Relaxed structures: ScHfN2

In ScHfN2, one Hf atom in 8 was replaced by Ti, Sn or Bi. All runs used one cell of 32 atoms, in which the atoms and the lattice relaxed.

ScHfN2 (P4/mmm), relaxed in HSE12s:
{"group": "P4/mmm", "cell": {"a": 3.179, "c": 4.479}, "sites": [["Hf", "1d", 0.5, 0.5, 0.5], ["N", "1b", 0, 0, 0.5], ["N", "1c", 0.5, 0.5, 0], ["Sc", "1a", 0, 0, 0]]}

ScHfN2 (P4/mmm), relaxed in HSE06:
{"group": "P4/mmm", "cell": {"a": 3.184, "c": 4.485}, "sites": [["Hf", "1d", 0.5, 0.5, 0.5], ["N", "1b", 0, 0, 0.5], ["N", "1c", 0.5, 0.5, 0], ["Sc", "1a", 0, 0, 0]]}

Ti substituting for Hf in ScHfN2 (P4/mmm), 1 in 8, relaxed in r2SCAN:
{"group": "I4/mmm", "cell": {"a": 8.989, "c": 8.953}, "sites": [["Hf", "2b", 0, 0, 0.5], ["Hf", "4c", 0, 0.5, 0], ["Hf", "8h", 0.2477, 0.2477, 0], ["N", "4d", 0, 0.5, 0.25], ["N", "4e", 0, 0, 0.2505], ["N", "8f", 0.25, 0.25, 0.25], ["N", "8i", 0, 0.2494, 0], ["N", "8j", 0, 0.2506, 0.5], ["Sc", "16n", 0, 0.2476, 0.2482], ["Ti", "2a", 0, 0, 0]]}

Ti substituting for Hf in ScHfN2 (P4/mmm), 1 in 8, relaxed in PBEsol:
{"group": "I4/mmm", "cell": {"a": 8.932, "c": 8.897}, "sites": [["Hf", "2b", 0, 0, 0.5], ["Hf", "4c", 0, 0.5, 0], ["Hf", "8h", 0.248, 0.248, 0], ["N", "4d", 0, 0.5, 0.25], ["N", "4e", 0, 0, 0.249], ["N", "8f", 0.25, 0.25, 0.25], ["N", "8i", 0, 0.2482, 0], ["N", "8j", 0, 0.2504, 0.5], ["Sc", "16n", 0, 0.2479, 0.2484], ["Ti", "2a", 0, 0, 0]]}

Ti substituting for Hf in ScHfN2 (P4/mmm), 1 in 8, relaxed in HSE06:
{"group": "I4/mmm", "cell": {"a": 8.972, "c": 8.939}, "sites": [["Hf", "2b", 0, 0, 0.5], ["Hf", "4c", 0, 0.5, 0], ["Hf", "8h", 0.2476, 0.2476, 0], ["N", "4d", 0, 0.5, 0.25], ["N", "4e", 0, 0, 0.2502], ["N", "8f", 0.25, 0.25, 0.25], ["N", "8i", 0, 0.249, 0], ["N", "8j", 0, 0.2507, 0.5], ["Sc", "16n", 0, 0.2473, 0.248], ["Ti", "2a", 0, 0, 0]]}

Sn substituting for Hf in ScHfN2 (P4/mmm), 1 in 8, relaxed in r2SCAN:
{"group": "I4/mmm", "cell": {"a": 9.037, "c": 8.982}, "sites": [["Hf", "2b", 0, 0, 0.5], ["Hf", "4c", 0, 0.5, 0], ["Hf", "8h", 0.247, 0.247, 0.5], ["N", "4d", 0, 0.5, 0.25], ["N", "4e", 0, 0, 0.2477], ["N", "8f", 0.25, 0.25, 0.25], ["N", "8i", 0, 0.2478, 0], ["N", "8j", 0, 0.2495, 0.5], ["Sc", "16n", 0, 0.2523, 0.251], ["Sn", "2a", 0, 0, 0]]}

Sn substituting for Hf in ScHfN2 (P4/mmm), 1 in 8, relaxed in PBEsol:
{"group": "I4/mmm", "cell": {"a": 8.984, "c": 8.933}, "sites": [["Hf", "2b", 0, 0, 0.5], ["Hf", "4c", 0, 0.5, 0], ["Hf", "8h", 0.2472, 0.2472, 0.5], ["N", "4d", 0, 0.5, 0.25], ["N", "4e", 0, 0, 0.249], ["N", "8f", 0.25, 0.25, 0.25], ["N", "8i", 0, 0.249, 0], ["N", "8j", 0, 0.2497, 0.5], ["Sc", "16n", 0, 0.2523, 0.2511], ["Sn", "2a", 0, 0, 0]]}

Sn substituting for Hf in ScHfN2 (P4/mmm), 1 in 8, relaxed in HSE06:
{"group": "I4/mmm", "cell": {"a": 9.019, "c": 8.963}, "sites": [["Hf", "2b", 0, 0, 0.5], ["Hf", "4c", 0, 0.5, 0], ["Hf", "8h", 0.2473, 0.2473, 0.5], ["N", "4d", 0, 0.5, 0.25], ["N", "4e", 0, 0, 0.2473], ["N", "8f", 0.25, 0.25, 0.25], ["N", "8i", 0, 0.247, 0], ["N", "8j", 0, 0.2491, 0.5], ["Sc", "16n", 0, 0.2524, 0.2509], ["Sn", "2a", 0, 0, 0]]}

Bi substituting for Hf in ScHfN2 (P4/mmm), 1 in 8, relaxed in r2SCAN:
{"group": "I4/mmm", "cell": {"a": 9.107, "c": 9.073}, "sites": [["Bi", "2a", 0, 0, 0], ["Hf", "2b", 0, 0, 0.5], ["Hf", "4c", 0, 0.5, 0], ["Hf", "8h", 0.246, 0.246, 0.5], ["N", "4d", 0, 0.5, 0.25], ["N", "4e", 0, 0, 0.2633], ["N", "8f", 0.25, 0.25, 0.25], ["N", "8i", 0, 0.2622, 0], ["N", "8j", 0, 0.2514, 0.5], ["Sc", "16n", 0, 0.252, 0.2512]]}

Bi substituting for Hf in ScHfN2 (P4/mmm), 1 in 8, relaxed in PBEsol:
{"group": "I4/mmm", "cell": {"a": 9.052, "c": 9.019}, "sites": [["Bi", "2a", 0, 0, 0], ["Hf", "2b", 0, 0, 0.5], ["Hf", "4c", 0, 0.5, 0], ["Hf", "8h", 0.2464, 0.2464, 0.5], ["N", "4d", 0, 0.5, 0.25], ["N", "4e", 0, 0, 0.2631], ["N", "8f", 0.25, 0.25, 0.25], ["N", "8i", 0, 0.2619, 0], ["N", "8j", 0, 0.2511, 0.5], ["Sc", "16n", 0, 0.2521, 0.2513]]}

Bi substituting for Hf in ScHfN2 (P4/mmm), 1 in 8, relaxed in HSE12s:
{"group": "I4/mmm", "cell": {"a": 9.076, "c": 9.048}, "sites": [["Bi", "2a", 0, 0, 0], ["Hf", "2b", 0, 0, 0.5], ["Hf", "4c", 0, 0.5, 0], ["Hf", "8h", 0.2462, 0.2462, 0.5], ["N", "4d", 0, 0.5, 0.25], ["N", "4e", 0, 0, 0.2624], ["N", "8f", 0.25, 0.25, 0.25], ["N", "8i", 0, 0.2615, 0], ["N", "8j", 0, 0.2515, 0.5], ["Sc", "16n", 0, 0.2518, 0.2512]]}

Bi substituting for Hf in ScHfN2 (P4/mmm), 1 in 8, relaxed in HSE06:
{"group": "I4/mmm", "cell": {"a": 9.09, "c": 9.062}, "sites": [["Bi", "2a", 0, 0, 0], ["Hf", "2b", 0, 0, 0.5], ["Hf", "4c", 0, 0.5, 0], ["Hf", "8h", 0.2461, 0.2461, 0.5], ["N", "4d", 0, 0.5, 0.25], ["N", "4e", 0, 0, 0.2625], ["N", "8f", 0.25, 0.25, 0.25], ["N", "8i", 0, 0.2616, 0], ["N", "8j", 0, 0.2516, 0.5], ["Sc", "16n", 0, 0.2519, 0.2512]]}
